Relaxed structures: AuCu4Si

One point defect at a time was put into AuCu4Si: Si vacancy; Si-on-Au antisite; Cu-on-Au antisite. The perfect cell has 24 atoms. Its lattice was held, and the atoms relaxed.

AuCu4Si (C2/m), relaxed in r2SCAN:
{"group": "C2/m", "cell": {"a": 6.234, "b": 15.839, "c": 4.363, "beta": 134.42}, "sites": [["Au", "4i", 0.2185, 0.5, 0.4687], ["Cu", "8j", 0.2089, 0.095, 0.9587], ["Cu", "8j", 0.2135, 0.3285, 0.4637], ["Si", "4e", 0.25, 0.25, 0]]}

AuCu4Si (C2/m), relaxed in PBEsol:
{"group": "C2/m", "cell": {"a": 6.215, "b": 15.726, "c": 4.344, "beta": 134.35}, "sites": [["Au", "4i", 0.2128, 0, 0.463], ["Cu", "8j", 0.2034, 0.4057, 0.9531], ["Cu", "8j", 0.2092, 0.171, 0.4594], ["Si", "4e", 0.25, 0.25, 0]]}

A neutral Si vacancy in AuCu4Si (C2/m), 24-atom cell, relaxed in r2SCAN:
23
Lattice="-4.3631 0 -4.453 -4.3631 0 4.453 2.1816 7.9193 2.2265" pbc="T T T"
Cu -4.359 1.204 -2.54
Si -2.182 0 -2.227
Cu -2.193 2.441 -2.038
Cu -2.185 5.356 -2.013
Cu -4.369 2.392 -0.221
Cu -4.372 5.497 -0.202
Si -4.363 0 0
Au -6.521 3.968 0.137
Cu -2.177 6.671 0.124
Cu -6.616 1.23 0.163
Cu -2.115 1.239 0.154
Au -2.202 3.951 0.174
Cu -4.368 1.248 2.102
Au -4.343 3.968 2.053
Au -0.023 3.951 2.089
Cu -4.429 6.68 2.072
Cu 0.071 6.689 2.064
Si -2.182 0 2.227
Cu -2.173 2.423 2.429
Cu -2.176 5.527 2.447
Cu -4.36 2.563 4.24
Cu -4.352 5.478 4.264
Cu -2.185 6.715 4.766

A neutral Si vacancy in AuCu4Si (C2/m), 24-atom cell, relaxed in PBEsol:
23
Lattice="-4.3444 0 -4.4439 -4.3444 0 4.4439 2.1722 7.8628 2.2219" pbc="T T T"
Cu -4.341 1.199 -2.55
Si -2.172 0 -2.222
Cu -2.186 2.439 -2.019
Cu -2.177 5.311 -1.991
Cu -4.348 2.386 -0.236
Cu -4.353 5.445 -0.216
Si -4.344 0 0
Cu -2.166 6.617 0.137
Cu -6.586 1.228 0.172
Cu -2.103 1.234 0.162
Au -6.493 3.94 0.155
Au -2.191 3.922 0.191
Au -4.326 3.941 2.031
Cu -4.351 1.246 2.084
Au -0.023 3.923 2.067
Cu -4.413 6.629 2.06
Cu 0.07 6.635 2.05
Si -2.172 0 2.222
Cu -2.164 2.418 2.437
Cu -2.169 5.476 2.458
Cu -4.34 2.552 4.213
Cu -4.331 5.424 4.241
Cu -2.176 6.664 4.771

A neutral Si-on-Au antisite in AuCu4Si (C2/m), 24-atom cell, relaxed in r2SCAN:
24
Lattice="-4.3631 0 -4.453 -4.3631 0 4.453 2.1816 7.9193 2.2265" pbc="T T T"
Cu -4.374 1.304 -2.552
Si -2.195 0.038 -2.236
Si -6.52 0.075 -2.118
Cu -2.133 2.487 -1.962
Cu -2.133 5.432 -1.962
Cu -4.362 2.336 -0.27
Cu -4.362 5.583 -0.27
Cu -6.61 1.245 0.179
Cu -2.132 1.226 0.232
Cu -2.132 6.694 0.232
Au -6.386 3.96 0.287
Au -2.336 3.96 0.256
Cu -0.011 6.615 1.901
Cu -4.344 1.3 2.036
Si -4.37 3.96 2.01
Cu -4.344 6.62 2.036
Au 0.014 3.96 2.063
Si 2.168 7.882 2.217
Si -2.157 7.844 2.335
Cu -2.232 2.548 2.495
Cu -2.232 5.371 2.495
Cu -4.372 2.638 4.116
Cu -4.372 5.282 4.116
Cu -2.247 6.674 4.632

A neutral Si-on-Au antisite in AuCu4Si (C2/m), 24-atom cell, relaxed in PBEsol:
24
Lattice="-4.3444 0 -4.4439 -4.3444 0 4.4439 2.1722 7.8628 2.2219" pbc="T T T"
Cu -4.351 1.29 -2.528
Si -2.186 0.026 -2.23
Si -6.496 0.059 -2.14
Cu -2.127 2.483 -1.949
Cu -2.127 5.38 -1.949
Cu -4.344 2.357 -0.274
Cu -4.344 5.505 -0.274
Cu -6.568 1.243 0.194
Cu -2.131 1.233 0.233
Cu -2.131 6.63 0.233
Au -6.381 3.931 0.289
Au -2.306 3.931 0.268
Cu -0.006 6.573 1.916
Cu -4.331 1.296 2.016
Si -4.351 3.931 1.993
Au 0.01 3.931 2.039
Cu -4.331 6.567 2.016
Si 2.158 7.837 2.214
Si -2.151 7.804 2.304
Cu -2.219 2.526 2.499
Cu -2.219 5.336 2.499
Cu -4.35 2.606 4.106
Cu -4.35 5.256 4.106
Cu -2.224 6.62 4.638

A neutral Cu-on-Au antisite in AuCu4Si (C2/m), 24-atom cell, relaxed in r2SCAN:
24
Lattice="-4.3631 0 -4.453 -4.3631 0 4.453 2.1816 7.9193 2.2265" pbc="T T T"
Cu -4.376 1.276 -2.455
Si -6.539 0.023 -2.182
Cu -2.132 2.484 -2.009
Cu -2.132 5.435 -2.009
Cu -4.357 2.426 -0.179
Cu -4.357 5.493 -0.179
Cu -2.141 1.246 0.204
Cu -6.582 1.255 0.165
Au -6.473 3.96 0.218
Au -2.245 3.96 0.195
Cu -2.141 6.673 0.204
Cu -4.373 3.96 2.002
Cu -0.013 6.643 1.998
Cu -4.354 1.272 2.062
Au 0.006 3.96 2.085
Cu -4.354 6.647 2.062
Si -6.549 0.007 2.212
Si -2.176 7.897 2.271
Cu -2.239 2.526 2.444
Cu -2.239 5.394 2.444
Cu -4.364 2.57 4.168
Cu -4.364 5.349 4.168
Cu -2.219 6.664 4.618
Si -2.186 7.912 6.665

A neutral Cu-on-Au antisite in AuCu4Si (C2/m), 24-atom cell, relaxed in PBEsol:
24
Lattice="-4.3444 0 -4.4439 -4.3444 0 4.4439 2.1722 7.8628 2.2219" pbc="T T T"
Cu -4.353 1.272 -2.45
Si -6.512 0.019 -2.188
Cu -2.125 2.483 -1.987
Cu -2.125 5.379 -1.987
Cu -4.341 2.43 -0.2
Cu -4.341 5.433 -0.2
Cu -2.138 1.247 0.209
Cu -6.549 1.252 0.183
Au -6.452 3.931 0.233
Au -2.231 3.931 0.218
Cu -2.138 6.616 0.209
Cu -4.339 1.273 2.037
Cu -4.35 3.931 1.983
Cu -4.339 6.59 2.037
Cu -0.008 6.591 1.993
Au 0.004 3.931 2.056
Si -6.52 0.005 2.213
Si -2.168 7.844 2.256
Cu -2.225 2.511 2.457
Cu -2.225 5.352 2.457
Cu -4.345 2.553 4.148
Cu -4.345 5.31 4.148
Cu -2.205 6.61 4.627
Si -2.176 7.857 6.657
